Relaxed structures: In2Al2P3As

A uniaxial stress strained In2Al2P3As along [110]. Positive strain is tensile. Indices refer to the conventional cell of the ordered crystal (P-4m2). The atoms and the rest of the lattice relaxed, so that the only stress is the imposed one.

In2Al2P3As (P-4m2), relaxed in HSE06 (our DFT code):
{"group": "P-4m2", "cell": {"a": 4.052, "c": 11.478}, "sites": [["Al", "2g", 0, 0.5, 0.8865], ["As", "1c", 0.5, 0.5, 0.5], ["In", "2g", 0, 0.5, 0.3591], ["P", "1b", 0.5, 0.5, 0], ["P", "2e", 0, 0, 0.2253]]}

In2Al2P3As (P-4m2), relaxed in PBEsol+D3(BJ) (VASP):
{"group": "P-4m2", "cell": {"a": 4.013, "c": 11.321}, "sites": [["Al", "2g", 0, 0.5, 0.8867], ["As", "1c", 0.5, 0.5, 0.5], ["In", "2g", 0, 0.5, 0.3586], ["P", "1b", 0.5, 0.5, 0], ["P", "2e", 0, 0, 0.2249]]}

In2Al2P3As (P-4m2), relaxed in mBEEF (VASP):
{"group": "P-4m2", "cell": {"a": 4.043, "c": 11.516}, "sites": [["Al", "2g", 0, 0.5, 0.8867], ["As", "1c", 0.5, 0.5, 0.5], ["In", "2g", 0, 0.5, 0.3589], ["P", "1b", 0.5, 0.5, 0], ["P", "2e", 0, 0, 0.2248]]}

In2Al2P3As (P-4m2), -1.5% uniaxial strain along [110], relaxed in HSE06 (our DFT code):
{"group": "C222", "cell": {"a": 5.644, "b": 5.758, "c": 11.541}, "sites": [["Al", "4k", 0.25, 0.25, 0.8864], ["As", "2c", 0, 0.5, 0.5], ["In", "4k", 0.25, 0.25, 0.3592], ["P", "2b", 0, 0.5, 0], ["P", "4i", 0, 0, 0.2255]]}

In2Al2P3As (P-4m2), -1.5% uniaxial strain along [110], relaxed in PBEsol (our DFT code):
{"group": "C222", "cell": {"a": 5.635, "b": 5.75, "c": 11.495}, "sites": [["Al", "4k", 0.25, 0.25, 0.8864], ["As", "2c", 0, 0.5, 0.5], ["In", "4k", 0.25, 0.25, 0.3591], ["P", "2b", 0, 0.5, 0], ["P", "4i", 0, 0, 0.2256]]}

In2Al2P3As (P-4m2), -1.5% uniaxial strain along [110], relaxed in r2SCAN (our DFT code):
{"group": "C222", "cell": {"a": 5.645, "b": 5.76, "c": 11.555}, "sites": [["Al", "4k", 0.25, 0.25, 0.8864], ["As", "2c", 0, 0.5, 0.5], ["In", "4k", 0.25, 0.25, 0.3592], ["P", "2b", 0, 0.5, 0], ["P", "4i", 0, 0, 0.2253]]}

In2Al2P3As (P-4m2), -1.5% uniaxial strain along [110], relaxed in mBEEF (VASP):
{"group": "C222", "cell": {"a": 5.631, "b": 5.744, "c": 11.571}, "sites": [["Al", "4k", 0.25, 0.25, 0.8866], ["As", "2c", 0, 0.5, 0.5], ["In", "4k", 0.25, 0.25, 0.3589], ["P", "2b", 0, 0.5, 0], ["P", "4i", 0, 0, 0.2249]]}

In2Al2P3As (P-4m2), +1.5% uniaxial strain along [110], relaxed in HSE06 (our DFT code):
{"group": "C222", "cell": {"a": 5.703, "b": 5.816, "c": 11.418}, "sites": [["Al", "4k", 0.25, 0.25, 0.1134], ["As", "2c", 0, 0.5, 0.5], ["In", "4k", 0.25, 0.25, 0.641], ["P", "2b", 0, 0.5, 0], ["P", "4i", 0, 0, 0.2252]]}

In2Al2P3As (P-4m2), +1.5% uniaxial strain along [110], relaxed in PBEsol (our DFT code):
{"group": "C222", "cell": {"a": 5.693, "b": 5.806, "c": 11.366}, "sites": [["Al", "4k", 0.25, 0.25, 0.1134], ["As", "2c", 0, 0.5, 0.5], ["In", "4k", 0.25, 0.25, 0.6412], ["P", "2b", 0, 0.5, 0], ["P", "4i", 0, 0, 0.2251]]}

In2Al2P3As (P-4m2), +1.5% uniaxial strain along [110], relaxed in r2SCAN (our DFT code):
{"group": "C222", "cell": {"a": 5.703, "b": 5.817, "c": 11.433}, "sites": [["Al", "4k", 0.25, 0.25, 0.1134], ["As", "2c", 0, 0.5, 0.5], ["In", "4k", 0.25, 0.25, 0.641], ["P", "2b", 0, 0.5, 0], ["P", "4i", 0, 0, 0.2249]]}

In2Al2P3As (P-4m2), +1.5% uniaxial strain along [110], relaxed in mBEEF (VASP):
{"group": "C222", "cell": {"a": 5.691, "b": 5.803, "c": 11.46}, "sites": [["Al", "4k", 0.25, 0.25, 0.1133], ["As", "2c", 0, 0.5, 0.5], ["In", "4k", 0.25, 0.25, 0.6411], ["P", "2b", 0, 0.5, 0], ["P", "4i", 0, 0, 0.2247]]}

In2Al2P3As (P-4m2), +3% uniaxial strain along [110], relaxed in HSE06 (our DFT code):
{"group": "C222", "cell": {"a": 5.677, "b": 5.902, "c": 11.36}, "sites": [["Al", "4k", 0.25, 0.25, 0.1133], ["As", "2c", 0, 0.5, 0.5], ["In", "4k", 0.25, 0.25, 0.6412], ["P", "2b", 0, 0.5, 0], ["P", "4i", 0, 0, 0.225]]}

In2Al2P3As (P-4m2), +3% uniaxial strain along [110], relaxed in PBEsol (our DFT code):
{"group": "C222", "cell": {"a": 5.666, "b": 5.892, "c": 11.305}, "sites": [["Al", "4k", 0.25, 0.25, 0.1133], ["As", "2c", 0, 0.5, 0.5], ["In", "4k", 0.25, 0.25, 0.6413], ["P", "2b", 0, 0.5, 0], ["P", "4i", 0, 0, 0.2249]]}

In2Al2P3As (P-4m2), +3% uniaxial strain along [110], relaxed in r2SCAN (our DFT code):
{"group": "C222", "cell": {"a": 5.677, "b": 5.903, "c": 11.375}, "sites": [["Al", "4k", 0.25, 0.25, 0.1133], ["As", "2c", 0, 0.5, 0.5], ["In", "4k", 0.25, 0.25, 0.6411], ["P", "2b", 0, 0.5, 0], ["P", "4i", 0, 0, 0.2248]]}

In2Al2P3As (P-4m2), +3% uniaxial strain along [110], relaxed in PBEsol+D3(BJ) (VASP):
{"group": "C222", "cell": {"a": 5.621, "b": 5.845, "c": 11.189}, "sites": [["Al", "4k", 0.25, 0.25, 0.113], ["As", "2c", 0, 0.5, 0.5], ["In", "4k", 0.25, 0.25, 0.6417], ["P", "2b", 0, 0.5, 0], ["P", "4i", 0, 0, 0.2244]]}

In2Al2P3As (P-4m2), +3% uniaxial strain along [110], relaxed in mBEEF (VASP):
{"group": "C222", "cell": {"a": 5.668, "b": 5.889, "c": 11.402}, "sites": [["Al", "4k", 0.25, 0.25, 0.1132], ["As", "2c", 0, 0.5, 0.5], ["In", "4k", 0.25, 0.25, 0.6411], ["P", "2b", 0, 0.5, 0], ["P", "4i", 0, 0, 0.2247]]}

In2Al2P3As (P-4m2), +3% uniaxial strain along [110], other dimensions held, relaxed in HSE06 (our DFT code):
{"group": "C222", "cell": {"a": 5.73, "b": 5.902, "c": 11.478}, "sites": [["Al", "4k", 0.25, 0.25, 0.1134], ["As", "2c", 0, 0.5, 0.5], ["In", "4k", 0.25, 0.25, 0.641], ["P", "2b", 0, 0.5, 0], ["P", "4i", 0, 0, 0.2253]]}

In2Al2P3As (P-4m2), +3% uniaxial strain along [110], other dimensions held, relaxed in PBEsol (our DFT code):
{"group": "C222", "cell": {"a": 5.721, "b": 5.892, "c": 11.43}, "sites": [["Al", "4k", 0.25, 0.25, 0.1134], ["As", "2c", 0, 0.5, 0.5], ["In", "4k", 0.25, 0.25, 0.6411], ["P", "2b", 0, 0.5, 0], ["P", "4i", 0, 0, 0.2252]]}

In2Al2P3As (P-4m2), +3% uniaxial strain along [110], other dimensions held, relaxed in r2SCAN (our DFT code):
{"group": "C222", "cell": {"a": 5.731, "b": 5.903, "c": 11.493}, "sites": [["Al", "4k", 0.25, 0.25, 0.1134], ["As", "2c", 0, 0.5, 0.5], ["In", "4k", 0.25, 0.25, 0.6409], ["P", "2b", 0, 0.5, 0], ["P", "4i", 0, 0, 0.225]]}

In2Al2P3As (P-4m2), +3% uniaxial strain along [110], other dimensions held, relaxed in mBEEF (VASP):
{"group": "C222", "cell": {"a": 5.717, "b": 5.889, "c": 11.515}, "sites": [["Al", "4k", 0.25, 0.25, 0.1133], ["As", "2c", 0, 0.5, 0.5], ["In", "4k", 0.25, 0.25, 0.6411], ["P", "2b", 0, 0.5, 0], ["P", "4i", 0, 0, 0.2248]]}
